Relaxed structures: Si3N4

A uniaxial stress strained Si3N4 along [0001]. Positive strain is tensile. The atoms and the rest of the lattice relaxed, so that the only stress is the imposed one.

Si3N4 (P63/m), +0.75% uniaxial strain along [0001], relaxed in PBE (VASP):
{"group": "P6_3/m", "cell": {"a": 7.65, "c": 2.947}, "sites": [["N", "2d", "1/3", "2/3", 0.75], ["N", "6h", 0.0316, 0.33, 0.25], ["Si", "6h", 0.1749, 0.4057, 0.75]]}

Si3N4 (P63/m), +1.5% uniaxial strain along [0001], relaxed in PBE (VASP):
{"group": "P6_3/m", "cell": {"a": 7.64, "c": 2.969}, "sites": [["N", "2d", "1/3", "2/3", 0.75], ["N", "6h", 0.0323, 0.33, 0.25], ["Si", "6h", 0.1749, 0.4054, 0.75]]}

Si3N4 (P63/m), +2.25% uniaxial strain along [0001], relaxed in PBE (VASP):
{"group": "P6_3/m", "cell": {"a": 7.63, "c": 2.991}, "sites": [["N", "2d", "1/3", "2/3", 0.75], ["N", "6h", 0.0331, 0.33, 0.25], ["Si", "6h", 0.1749, 0.405, 0.75]]}

Si3N4 (P63/m), +2.25% uniaxial strain along [0001], other dimensions held, relaxed in PBE (VASP):
{"group": "P6_3/m", "cell": {"a": 7.661, "c": 2.991}, "sites": [["N", "2d", "1/3", "2/3", 0.75], ["N", "6h", 0.0332, 0.3301, 0.25], ["Si", "6h", 0.1755, 0.4051, 0.75]]}
